Relaxed structures: HfZrNbN3

In HfZrNbN3, one Zr atom in 5 was replaced by Sc or Ta. All runs used one cell of 30 atoms, in which the atoms and the lattice relaxed.

HfZrNbN3 (C2), relaxed in PBE:
{"group": "C2", "cell": {"a": 5.522, "b": 9.649, "c": 3.195, "beta": 125.3}, "sites": [["Hf", "2b", 0, 0.5023, 0.5], ["N", "2a", 0, 0.34, 0], ["N", "2a", 0, 0.6604, 0], ["N", "2a", 0, 0.9996, 0], ["Nb", "2b", 0, 0.1712, 0.5], ["Zr", "2b", 0, 0.8265, 0.5]]}

HfZrNbN3 (C2), relaxed in r2SCAN:
{"group": "C2", "cell": {"a": 5.5, "b": 9.64, "c": 3.184, "beta": 125.31}, "sites": [["Hf", "2b", 0, 0.5025, 0.5], ["N", "2a", 0, 0.3417, 0], ["N", "2a", 0, 0.6593, 0], ["N", "2a", 0, 0.9988, 0], ["Nb", "2b", 0, 0.1719, 0.5], ["Zr", "2b", 0, 0.8258, 0.5]]}

Sc substituting for Zr in HfZrNbN3 (C2), 1 in 5, relaxed in PBE:
30
Lattice="4.7919 2.2529 -4.8083 4.7919 2.2529 4.8083 6.3848 -4.4963 0" pbc="T T T"
Hf 7.99 -0.009 -4.796
N 6.387 0.004 -3.262
N 9.579 0.006 -3.261
Nb 9.58 -2.244 -3.168
Nb 6.368 2.245 -3.172
Zr 4.79 0.002 -1.663
Zr 7.985 0.005 -1.663
Zr 11.177 0.009 -1.657
N 7.99 2.276 -1.566
N 7.986 -2.25 -1.532
N 11.174 -2.238 -1.532
Hf 6.377 -2.257 0.018
Hf 9.58 -2.244 0.033
N 3.198 0 0.008
N 6.387 0.004 -0.028
N 9.577 0.008 0.008
N 12.79 0.007 -0.023
Hf 6.398 2.264 0.018
Hf 9.577 2.27 0.013
N 7.988 2.255 1.547
N 8.008 -2.252 1.578
N 11.151 -2.237 1.578
Nb 4.828 0.006 1.63
Nb 7.947 0.002 1.63
Nb 11.199 0.015 1.636
Sc 9.58 -2.244 3.173
N 9.577 -0.016 3.242
Zr 6.389 2.252 3.152
N 6.387 0.004 3.275
N 11.161 -2.243 4.785

Sc substituting for Zr in HfZrNbN3 (C2), 1 in 5, relaxed in r2SCAN:
30
Lattice="4.7759 2.243 -4.8057 4.7759 2.243 4.8057 6.3638 -4.4774 0" pbc="T T T"
Hf 7.965 -0.011 -4.791
N 6.366 0.003 -3.269
N 9.542 0.014 -3.268
Nb 9.548 -2.235 -3.164
Nb 6.321 2.23 -3.164
Zr 4.774 0.007 -1.671
Zr 7.958 -0.001 -1.671
Zr 11.14 0.011 -1.663
N 7.967 2.262 -1.565
N 7.964 -2.246 -1.509
N 11.132 -2.225 -1.509
N 6.366 0.003 -0.057
Hf 6.355 -2.249 0.022
Hf 9.548 -2.235 0.034
N 3.192 0 0.014
N 9.541 0.007 0.014
N 12.751 0.005 -0.038
Hf 6.378 2.256 0.022
Hf 9.543 2.261 0.015
N 7.967 2.235 1.538
N 7.988 -2.247 1.571
N 11.108 -2.223 1.571
Nb 4.865 0.012 1.633
Nb 7.868 -0.005 1.633
Nb 11.188 0.02 1.641
Zr 6.368 2.239 3.143
Sc 9.548 -2.235 3.168
N 9.541 -0.012 3.24
N 6.366 0.003 3.31
N 11.121 -2.232 4.768

Ta substituting for Zr in HfZrNbN3 (C2), 1 in 5, relaxed in PBE:
30
Lattice="4.7779 2.2454 -4.8221 4.7779 2.2454 4.8221 6.3696 -4.4889 0" pbc="T T T"
Hf 7.966 -0.006 -4.799
N 6.37 0.001 -3.282
N 9.558 0.002 -3.271
Nb 9.555 -2.244 -3.168
Nb 6.408 2.252 -3.154
Zr 4.78 -0.006 -1.669
Zr 7.96 0.007 -1.669
Zr 11.16 -0.004 -1.674
N 7.956 -2.234 -1.543
N 4.784 2.236 -1.543
N 7.948 2.3 -1.525
Hf 6.376 -2.255 0.033
Hf 9.555 -2.244 0.03
N 3.178 -0.001 -0.018
N 6.37 0.001 0.025
N 9.563 0.003 -0.018
N 12.784 0.003 -0.042
Hf 6.364 2.256 0.033
Hf 9.552 2.253 0.023
N 7.972 -2.239 1.556
N 4.768 2.24 1.556
N 7.96 2.245 1.551
Nb 4.736 -0.002 1.659
Nb 8.004 0.003 1.659
Nb 11.111 -0.005 1.668
Ta 9.555 -2.244 3.084
Zr 6.358 2.251 3.148
N 9.57 -0.053 3.297
N 6.37 0.001 3.268
N 11.104 -2.245 4.78

Ta substituting for Zr in HfZrNbN3 (C2), 1 in 5, relaxed in r2SCAN:
30
Lattice="4.7608 2.236 -4.8212 4.7608 2.236 4.8212 6.3468 -4.4701 0" pbc="T T T"
Hf 7.938 -0.005 -4.786
N 6.347 0.001 -3.289
N 9.532 0.004 -3.275
Nb 9.521 -2.234 -3.168
Nb 6.434 2.252 -3.145
Zr 4.763 -0.008 -1.676
Zr 7.932 0.01 -1.676
Zr 11.125 -0.007 -1.681
N 7.92 -2.223 -1.539
N 4.775 2.224 -1.539
N 7.927 2.296 -1.488
Hf 6.352 -2.248 0.03
Hf 9.521 -2.234 0.043
N 3.162 0.001 -0.046
N 6.347 0.001 0.036
N 9.532 0.001 -0.046
N 12.727 0.005 -0.042
Hf 6.343 2.249 0.03
Hf 9.518 2.243 0.035
N 7.928 -2.218 1.544
N 4.766 2.219 1.544
N 7.923 2.234 1.547
Nb 4.663 -0.006 1.66
Nb 8.032 0.008 1.66
Nb 11.021 -0.014 1.677
Ta 9.521 -2.234 3.073
Zr 6.331 2.245 3.14
N 9.529 -0.058 3.334
N 6.347 0.001 3.262
N 11.075 -2.237 4.78
